MoNiSi2 (P4/nmm)

MoNiSi2 was modelled from TiNiSi2 (P4/nmm) by replacing Ti by Mo.

How was it computed?
r2SCAN: meta-GGA DFT (our DFT code), gave the structure
HSE06: hybrid DFT (our DFT code), relaxed for itself
PBEsol: plane-wave DFT (our DFT code), relaxed for itself
PET-OMat-S: machine-learned potential, relaxed for itself

Computing times, on virtual CPUs of a shared AMD EPYC server
Method | k-points | One run
r2SCAN (our DFT code) | 10×10×5 | 42 s on 1 CPU
PBEsol (our DFT code) | 10×10×5 | 28 s on 1 CPU
r2SCAN+SOC (our DFT code) | 10×10×5 | 2.2 min on 1 CPU
r2SCAN-L (VASP) | 10×10×5 | not given
HSE06 (our DFT code) | 8×8×4 | 36 s on 4 CPUs
PET-OMat-S | n/a | under 1 s on 1 CPU
One run is the wall time to compute the 8-atom cell from scratch, at fixed geometry with those k-points, plus any analysis of its bands, orbitals and charges, which differs between methods.

The properties listed below are for a state with no moment on Ni. HSE06 tends to make a metal's bands too wide and its moments too large, so a GGA is often nearer to measurement. The density of states is a broadened average over interpolated bands, and can be 20% or more from the value at the Fermi level itself.

What does the calculation predict?
Formation energy (eV/atom): r2SCAN gives −0.480, HSE06 gives −0.538, PBEsol gives −0.564, PET-OMat-S gives −0.462
Volume per atom (Å³): r2SCAN gives 12.93, HSE06 gives 12.79, PBEsol gives 12.80, PET-OMat-S gives 13.16
Bulk modulus (GPa): HSE06 gives 215, PBEsol gives 209, PET-OMat-S gives 184
Density of states at E_F (states/eV per atom): r2SCAN gives 0.22, HSE06 gives 0.17, PBEsol gives 0.23
Shear modulus (GPa): HSE06 gives 127, PBEsol gives 117, PET-OMat-S gives 91
Debye temperature from elasticity (K): HSE06 gives 610, PBEsol gives 587, PET-OMat-S gives 519
Highest phonon at Γ (cm⁻¹): HSE06 gives 468, PBEsol gives 457, PET-OMat-S gives 426

It has no band gap in r2SCAN, and the states at the Fermi level are mainly Ni d and Mo d. It has none in HSE06 either.

What is known of its stability?
At 0 K, r2SCAN finds no imaginary vibration in a supercell of 256 atoms.

Where are the atoms?
The crystal is tetragonal (P4/nmm). Its primitive cell in extended XYZ format, in Å:
8
Lattice="3.4807 0 0 0 3.4807 0 0 0 8.5358" pbc="T T T"
Si 0 0 4.268
Si 1.74 1.74 4.268
Si 1.74 0 7.065
Si 0 1.74 1.471
Mo 1.74 0 2.413
Mo 0 1.74 6.123
Ni 0 0 0
Ni 1.74 1.74 0